Relaxed structures: In3GaTe2Se2

One point defect at a time was put into In3GaTe2Se2: Ga vacancy (site 1 of 2); Se vacancy (site 1 of 4); Ga-on-Te antisite (site 2 of 4). The perfect cell has 48 atoms. Its lattice was held, and the atoms relaxed.

In3GaTe2Se2 (P3m1), relaxed in rVV10:
{"group": "P3m1", "cell": {"a": 4.209, "c": 33.795}, "sites": [["Ga", "1a", 0, 0, 0.2138], ["Ga", "1a", 0, 0, 0.7005], ["In", "1a", 0, 0, 0.2931], ["In", "1a", 0, 0, 0.7795], ["In", "1c", "2/3", "1/3", 0.0481], ["In", "1c", "2/3", "1/3", 0.4514], ["In", "1c", "2/3", "1/3", 0.5352], ["In", "1c", "2/3", "1/3", 0.9646], ["Se", "1b", "1/3", "2/3", 0.415], ["Se", "1c", "2/3", "1/3", 0.1836], ["Se", "1c", "2/3", "1/3", 0.3292], ["Se", "1c", "2/3", "1/3", 0.6703], ["Te", "1b", "1/3", "2/3", 0.0924], ["Te", "1b", "1/3", "2/3", 0.5796], ["Te", "1b", "1/3", "2/3", 0.9199], ["Te", "1c", "2/3", "1/3", 0.8238]]}

A neutral Ga vacancy (site 1 of 2) in In3GaTe2Se2 (P3m1), 48-atom cell, spin-polarized, relaxed in rVV10:
{"group": "P31m", "cell": {"a": 7.29, "c": 33.795}, "sites": [["Ga", "1a", 0, 0, 0.7017], ["Ga", "2b", "1/3", "2/3", 0.2012], ["Ga", "2b", "1/3", "2/3", 0.7017], ["In", "1a", 0, 0, 0.3106], ["In", "1a", 0, 0, 0.7808], ["In", "2b", "1/3", "2/3", 0.2819], ["In", "2b", "1/3", "2/3", 0.7808], ["In", "3c", 0, 0.3334, 0.0507], ["In", "3c", 0, 0.3334, 0.4507], ["In", "3c", 0, 0.3335, 0.5347], ["In", "3c", 0, 0.3338, 0.967], ["Se", "3c", 0, 0.3333, 0.6714], ["Se", "3c", 0, 0.3378, 0.1847], ["Se", "3c", 0, 0.35, 0.3259], ["Se", "3c", 0, 0.667, 0.4141], ["Te", "3c", 0, 0.3334, 0.8251], ["Te", "3c", 0, 0.6667, 0.5791], ["Te", "3c", 0, 0.667, 0.9222], ["Te", "3c", 0, 0.6674, 0.095]]}

A neutral Ga vacancy (site 1 of 2) in In3GaTe2Se2 (P3m1), 48-atom cell, spin-polarized, relaxed in r2SCAN+D3(BJ):
{"group": "P31m", "cell": {"a": 7.116, "c": 34.202}, "sites": [["Ga", "1a", 0, 0, 0.7035], ["Ga", "2b", "1/3", "2/3", 0.2015], ["Ga", "2b", "1/3", "2/3", 0.7035], ["In", "1a", 0, 0, 0.3093], ["In", "1a", 0, 0, 0.78], ["In", "2b", "1/3", "2/3", 0.2795], ["In", "2b", "1/3", "2/3", 0.78], ["In", "3c", 0, 0.3336, 0.0504], ["In", "3c", 0, 0.3336, 0.4515], ["In", "3c", 0, 0.3336, 0.9693], ["In", "3c", 0, 0.3336, 0.5329], ["Se", "3c", 0, 0.3333, 0.674], ["Se", "3c", 0, 0.3384, 0.1862], ["Se", "3c", 0, 0.3512, 0.3226], ["Se", "3c", 0, 0.6674, 0.4158], ["Te", "3c", 0, 0.3333, 0.8233], ["Te", "3c", 0, 0.6668, 0.5763], ["Te", "3c", 0, 0.6669, 0.9255], ["Te", "3c", 0, 0.6672, 0.0936]]}

A neutral Se vacancy (site 1 of 4) in In3GaTe2Se2 (P3m1), 48-atom cell, relaxed in rVV10:
{"group": "P31m", "cell": {"a": 7.29, "c": 33.795}, "sites": [["Ga", "3c", 0, 0.3335, 0.6981], ["Ga", "3c", 0, 0.3353, 0.219], ["In", "3c", 0, 0.3324, 0.7773], ["In", "3c", 0, 0.3346, 0.2987], ["In", "3c", 0, 0.6666, 0.9661], ["In", "3c", 0, 0.6666, 0.0499], ["In", "3c", 0, 0.6944, 0.5289], ["In", "3c", 0, 0.7239, 0.4429], ["Se", "2b", "1/3", "2/3", 0.4183], ["Se", "3c", 0, 0.6648, 0.6675], ["Se", "3c", 0, 0.6678, 0.1885], ["Se", "3c", 0, 0.6706, 0.3351], ["Te", "1a", 0, 0, 0.0944], ["Te", "1a", 0, 0, 0.583], ["Te", "1a", 0, 0, 0.9213], ["Te", "2b", "1/3", "2/3", 0.0945], ["Te", "2b", "1/3", "2/3", 0.5684], ["Te", "2b", "1/3", "2/3", 0.9213], ["Te", "3c", 0, 0.6661, 0.8218]]}

A neutral Se vacancy (site 1 of 4) in In3GaTe2Se2 (P3m1), 48-atom cell, relaxed in r2SCAN+D3(BJ):
{"group": "P31m", "cell": {"a": 7.116, "c": 34.202}, "sites": [["Ga", "3c", 0, 0.3332, 0.7002], ["Ga", "3c", 0, 0.3345, 0.2198], ["In", "3c", 0, 0.3327, 0.7767], ["In", "3c", 0, 0.3344, 0.2966], ["In", "3c", 0, 0.6667, 0.9673], ["In", "3c", 0, 0.6667, 0.0484], ["In", "3c", 0, 0.6949, 0.5281], ["In", "3c", 0, 0.7209, 0.4453], ["Se", "2b", "1/3", "2/3", 0.4189], ["Se", "3c", 0, 0.6653, 0.6707], ["Se", "3c", 0, 0.6674, 0.1904], ["Se", "3c", 0, 0.6693, 0.332], ["Te", "1a", 0, 0, 0.0919], ["Te", "1a", 0, 0, 0.5806], ["Te", "1a", 0, 0, 0.9237], ["Te", "2b", "1/3", "2/3", 0.0919], ["Te", "2b", "1/3", "2/3", 0.5665], ["Te", "2b", "1/3", "2/3", 0.9237], ["Te", "3c", 0, 0.6663, 0.8201]]}

A neutral Ga-on-Te antisite (site 2 of 4) in In3GaTe2Se2 (P3m1), 48-atom cell, relaxed in rVV10:
48
Lattice="0 7.2901 0 -6.3134 -3.645 0 0 0 33.7946" pbc="T T T"
In -0.107 2.397 1.544
In -4.397 2.502 1.578
In -2.355 -1.256 1.724
Te -2.275 1.26 3.051
Te -0.153 4.835 3.068
Te -4.424 -2.452 3.255
Se -2.182 -1.213 6.206
Se -4.29 2.424 6.211
Se -0.086 2.434 6.214
Ga -4.284 0 7.228
Ga -0.081 -0.003 7.227
Ga -2.183 3.647 7.228
In -4.273 -0.002 9.908
In -0.064 0.001 9.908
In -2.171 3.647 9.908
Se -2.165 -1.214 11.135
Se -4.272 2.429 11.133
Se -0.063 2.43 11.133
Se -6.283 1.21 14.043
Se -2.074 1.212 14.043
Se -4.18 4.856 14.043
In -6.284 -1.219 15.271
In -4.178 2.426 15.268
In -2.075 6.071 15.266
In -6.251 -1.217 18.104
In -4.146 2.428 18.101
In -2.042 6.075 18.099
Te -6.251 1.216 19.603
Te -2.042 1.212 19.605
Te -4.143 4.858 19.604
Se -6.171 -1.2 22.647
Se -4.046 2.436 22.686
Se -1.953 6.075 22.705
Ga -4.073 0.008 23.686
Ga -1.932 3.637 23.71
Ga -6.154 3.668 23.676
In -6.106 3.698 26.347
In -4.072 -0.029 26.366
In -1.93 3.64 26.403
Te -4.058 2.419 27.894
Te -1.91 6.113 27.851
Te -6.133 -1.225 27.977
Ga -3.843 4.8 30.125
Te -2.274 1.354 31.245
Te -0.27 4.794 31.24
In -5.983 -1.501 32.506
In -4.551 2.867 32.519
In -2.592 -1.2 32.65
